Relaxed structures: RuNbO4

Films of RuNbO4 with (110) faces were cut to different thicknesses. Each has the bulk's composition, and bare surfaces. Indices refer to the conventional cell of the ordered crystal (I41md). On the tetragonal axes of the simpler crystal in which Nb and Ru aren't told apart, (110) is of the type {100}. The in-plane lattice was held at the bulk's, and all atoms relaxed.

RuNbO4 (I41md), spin-polarized, relaxed in PBEsol (doubtful):
{"group": "I4_1md", "cell": {"a": 6.79, "c": 5.715}, "sites": [["Nb", "4a", 0, 0, 0.2208], ["O", "8b", 0, 0.202, 0.4911], ["O", "8b", 0, 0.2147, 0.9991], ["Ru", "4a", 0, 0, 0.7501]]}

The (110) surface of RuNbO4 (I41md), 4.8 Å film, spin-polarized, relaxed in r2SCAN:
12
Lattice="5.6134 0.0402 0 -2.6415 4.9532 0 0 0 17.4626" pbc="T T F"
O 1.557 2.513 6.533
O 0.142 0.062 6.759
Nb 1.259 1.144 7.683
Ru 2.122 3.81 7.974
O 2.888 0.095 8.08
O 3.734 2.645 8.398
O 0.927 2.625 9.065
O 0.081 0.075 9.383
Ru -0.685 3.79 9.489
Nb 4.066 1.164 9.78
O 2.949 0.082 10.704
O -1.25 2.493 10.93

The (110) surface of RuNbO4 (I41md), 4.8 Å film, spin-polarized, relaxed in PBEsol:
12
Lattice="5.5875 0 0 -2.6645 4.9113 0 0 0 17.4626" pbc="T T F"
O 1.533 2.477 6.532
O 0.117 0.08 6.779
Nb 1.274 1.115 7.718
Ru 2.079 3.744 7.984
O 2.91 0.041 8.053
O 3.661 2.604 8.388
O 0.868 2.604 9.075
O 0.116 0.041 9.41
Ru -0.714 3.744 9.479
Nb 4.068 1.115 9.745
O 2.911 0.08 10.683
O -1.26 2.477 10.93

The (110) surface of RuNbO4 (I41md), 7.2 Å film, spin-polarized, relaxed in r2SCAN:
18
Lattice="5.6134 0.0402 0 -2.6415 4.9532 0 0 0 19.8634" pbc="T T F"
O 2.056 2.172 6.52
O -2.13 4.728 6.501
Nb 0.947 1.192 7.605
Ru 2.119 3.848 7.614
O 0.447 3.047 8.337
O 4.677 0.756 8.407
O 3.266 3.163 8.977
O 1.998 0.559 9.066
Nb 3.686 1.498 9.932
Ru -0.614 3.664 9.932
O 1.025 4.519 10.798
O -0.263 1.882 10.886
O 2.562 2.015 11.456
O -1.662 4.303 11.526
Ru 0.885 1.201 12.249
Nb 2.082 3.898 12.258
O 5.056 0.386 13.344
O 1.044 2.839 13.362

The (110) surface of RuNbO4 (I41md), 7.2 Å film, spin-polarized, relaxed in PBEsol (doubtful):
18
Lattice="5.5875 0 0 -2.6645 4.9113 0 0 0 19.8634" pbc="T T F"
O -2.225 4.713 6.437
O 1.999 2.162 6.462
Nb 0.922 1.179 7.591
Ru 2.105 3.773 7.629
O 4.664 0.691 8.432
O 0.442 3.008 8.373
O 3.272 3.089 8.931
O 1.987 0.528 9.037
Nb 3.651 1.44 9.932
Ru -0.632 3.632 9.932
O 0.978 4.454 10.827
O -0.306 1.894 10.933
O 2.509 1.973 11.431
O -1.693 4.278 11.491
Ru 0.851 1.194 12.235
Nb 2.058 3.829 12.273
O 5.073 0.332 13.401
O 1.078 2.748 13.426

The (110) surface of RuNbO4 (I41md), 9.6 Å film, spin-polarized, relaxed in r2SCAN:
24
Lattice="5.6134 0.0402 0 -2.6415 4.9532 0 0 0 22.2641" pbc="T T F"
O 2.094 2.163 6.513
O -2.054 4.675 6.47
Nb 1.012 1.122 7.583
Ru 2.201 3.808 7.633
O 4.77 0.72 8.425
O 0.549 2.974 8.362
O 3.362 3.083 8.949
O 2.112 0.481 9.002
Ru -0.492 3.622 9.89
Nb 3.724 1.433 9.974
O 1.143 4.489 10.82
O -0.302 1.877 10.914
O 2.463 2.012 11.444
O -1.622 4.354 11.35
Nb 2.403 3.909 12.291
Ru 0.829 1.146 12.374
O 4.683 0.607 13.315
O 0.791 2.958 13.262
O 3.45 3.196 13.839
O 1.87 0.497 13.903
Ru 3.522 1.331 14.631
Nb -0.309 3.598 14.681
O -0.733 2.198 15.794
O 0.774 4.639 15.751

The (110) surface of RuNbO4 (I41md), 9.6 Å film, spin-polarized, relaxed in PBEsol (doubtful):
24
Lattice="5.5875 0 0 -2.6645 4.9113 0 0 0 22.2641" pbc="T T F"
O -2.159 4.659 6.407
O 2.039 2.147 6.463
Nb 0.987 1.102 7.577
Ru 2.19 3.729 7.642
O 0.543 2.936 8.383
O 4.763 0.654 8.458
O 3.358 3.021 8.927
O 2.115 0.443 8.965
Ru -0.507 3.582 9.897
Nb 3.701 1.383 9.976
O 1.102 4.413 10.831
O -0.308 1.876 10.944
O -1.64 4.332 11.32
O 2.434 1.958 11.433
Nb 2.368 3.838 12.288
Ru 0.825 1.127 12.367
O 4.69 0.565 13.337
O 0.782 2.899 13.299
O 3.431 3.109 13.806
O 1.875 0.481 13.881
Ru 3.522 1.273 14.622
Nb -0.346 3.558 14.687
O 0.706 4.603 15.801
O -0.827 2.203 15.857
